Relaxed structures: SnSi7

In SnSi7, one Sn atom in 4 was replaced by Ga, As or Sb. All runs used one cell of 32 atoms, in which the atoms and the lattice relaxed.

Ga substituting for Sn in SnSi7 (I-42m), 1 in 4, relaxed in r2SCAN (VASP):
{"group": "I-4m2", "cell": {"a": 7.833, "c": 22.267}, "sites": [["Ga", "2a", 0, 0, 0], ["Si", "4e", 0, 0, 0.251], ["Si", "4f", 0, 0.5, 0.0008], ["Si", "8i", 0, 0.2327, 0.8157], ["Si", "8i", 0, 0.2349, 0.3168], ["Si", "8i", 0, 0.2535, 0.0618], ["Si", "8i", 0, 0.2682, 0.5657], ["Si", "16j", 0.2467, 0.2489, 0.1238], ["Sn", "2b", 0, 0, 0.5], ["Sn", "2c", 0, 0.5, 0.25], ["Sn", "2d", 0, 0.5, 0.75]]}

Ga substituting for Sn in SnSi7 (I-42m), 1 in 4, relaxed in PBEsol (VASP):
{"group": "I-4m2", "cell": {"a": 7.823, "c": 22.227}, "sites": [["Ga", "2a", 0, 0, 0], ["Si", "4e", 0, 0, 0.2511], ["Si", "4f", 0, 0.5, 0.0011], ["Si", "8i", 0, 0.2325, 0.8158], ["Si", "8i", 0, 0.2348, 0.3169], ["Si", "8i", 0, 0.2529, 0.0617], ["Si", "8i", 0, 0.2685, 0.5657], ["Si", "16j", 0.2464, 0.249, 0.1238], ["Sn", "2b", 0, 0, 0.5], ["Sn", "2c", 0, 0.5, 0.25], ["Sn", "2d", 0, 0.5, 0.75]]}

As substituting for Sn in SnSi7 (I-42m), 1 in 4, relaxed in r2SCAN (VASP):
{"group": "I-4m2", "cell": {"a": 7.881, "c": 21.935}, "sites": [["As", "2a", 0, 0, 0], ["Si", "4e", 0, 0, 0.2533], ["Si", "4f", 0, 0.5, 0.5013], ["Si", "8i", 0, 0.2306, 0.8145], ["Si", "8i", 0, 0.2383, 0.3182], ["Si", "8i", 0, 0.2603, 0.0622], ["Si", "8i", 0, 0.2672, 0.5662], ["Si", "16j", 0.246, 0.2472, 0.8762], ["Sn", "2b", 0, 0, 0.5], ["Sn", "2c", 0, 0.5, 0.25], ["Sn", "2d", 0, 0.5, 0.75]]}

As substituting for Sn in SnSi7 (I-42m), 1 in 4, relaxed in PBEsol (VASP):
{"group": "I-4m2", "cell": {"a": 7.877, "c": 21.864}, "sites": [["As", "2a", 0, 0, 0], ["Si", "4e", 0, 0, 0.2539], ["Si", "4f", 0, 0.5, 0.5014], ["Si", "8i", 0, 0.2301, 0.8143], ["Si", "8i", 0, 0.2388, 0.3185], ["Si", "8i", 0, 0.26, 0.0621], ["Si", "8i", 0, 0.2672, 0.5664], ["Si", "16j", 0.2455, 0.2469, 0.8761], ["Sn", "2b", 0, 0, 0.5], ["Sn", "2c", 0, 0.5, 0.25], ["Sn", "2d", 0, 0.5, 0.75]]}

Sb substituting for Sn in SnSi7 (I-42m), 1 in 4, relaxed in r2SCAN (VASP):
{"group": "I-4m2", "cell": {"a": 7.92, "c": 22.034}, "sites": [["Sb", "2a", 0, 0, 0], ["Si", "4e", 0, 0, 0.251], ["Si", "4f", 0, 0.5, 0.5014], ["Si", "8i", 0, 0.2322, 0.8152], ["Si", "8i", 0, 0.2348, 0.3162], ["Si", "8i", 0, 0.2663, 0.5659], ["Si", "8i", 0, 0.2724, 0.0663], ["Si", "16j", 0.2488, 0.2504, 0.8749], ["Sn", "2b", 0, 0, 0.5], ["Sn", "2c", 0, 0.5, 0.25], ["Sn", "2d", 0, 0.5, 0.75]]}

Sb substituting for Sn in SnSi7 (I-42m), 1 in 4, relaxed in PBEsol (VASP):
{"group": "I-4m2", "cell": {"a": 7.895, "c": 22.057}, "sites": [["Sb", "2a", 0, 0, 0], ["Si", "4e", 0, 0, 0.2511], ["Si", "4f", 0, 0.5, 0.5015], ["Si", "8i", 0, 0.232, 0.8151], ["Si", "8i", 0, 0.2349, 0.3163], ["Si", "8i", 0, 0.266, 0.566], ["Si", "8i", 0, 0.272, 0.0665], ["Si", "16j", 0.2485, 0.2506, 0.8748], ["Sn", "2b", 0, 0, 0.5], ["Sn", "2c", 0, 0.5, 0.25], ["Sn", "2d", 0, 0.5, 0.75]]}
